Monoclinic Cu2Cd3Sn3O8 from first principles

Cu2Cd3Sn3O8 was derived from Mg2Cd3Sn3O8 (C2; itself made from SnO by substitution) by replacing Mg by Cu.

Method
Structure relaxed by r2SCAN in our DFT code. Relaxed separately: PBEsol (our DFT code) and the machine-learned potential SevenNet-0+D3(BJ).

Computing times, on virtual CPUs of a shared Intel Xeon (Granite Rapids) server
Method | k-points | One run
r2SCAN (our DFT code) | 5×5×3 | 2.5 min on 2 CPUs
r2SCAN (VASP) | 5×5×3 | not given
PBEsol (our DFT code) | 5×5×3 | 3.6 min on 1 CPU
r2SCAN (our DFT code, second run) | 5×5×3 | 1.9 min on 1 CPU
SevenNet-0+D3(BJ) | n/a | under 1 s on 1 CPU
One run is the wall time to compute the 16-atom cell from scratch, at fixed geometry with those k-points, plus any analysis of its bands, orbitals and charges, which differs between methods.

An atom moved by 1.0 Å as the cell relaxed, so its bonds may not be those that it was built with. The cell's proportions changed by 24% as it relaxed. In r2SCAN, the conduction edge lies off the points of symmetry and was only roughly located, which at times puts the electron mass 10% or more off.

Structure
Monoclinic, C2 (No. 5), with a = 7.903 Å, b = 8.137 Å, c = 7.300 Å, β = 91.4°
O 4c (0.370, 0.171, 0.242), 4c (0.170, 0.812, 0.074), 4c (0.227, 0.445, 0.456), 4c (0.002, 0.190, 0.763)
Cu 4c (0.265, 0.361, 0.687)
Cd 2a (0, 0.029, 0), 2b (0, 0.062, 1/2), 2b (0, 0.625, 1/2)
Sn 4c (0.189, 0.350, 0.195), 2a (0, 0.624, 0)

Properties
Band gap (eV): r2SCAN gives 0.61, PBEsol gives 0.39
Formation energy (eV/atom): r2SCAN gives −1.095, PBEsol gives −0.993, SevenNet-0+D3(BJ) gives −1.014
Volume per atom (Å³): r2SCAN gives 14.66, PBEsol gives 14.46, SevenNet-0+D3(BJ) gives 14.88
Bulk modulus (GPa): SevenNet-0+D3(BJ) gives 59
Harmonic-mean electron mass (m_e): r2SCAN gives 0.524, PBEsol gives 0.528
Harmonic-mean hole mass (m_e): r2SCAN gives 1.14, PBEsol gives 1.16

In r2SCAN the gap is indirect; the valence edge is mainly O p and Cu d.

Stability
At 0 K, SevenNet-0+D3(BJ) finds a vibration that is very soft or unstable.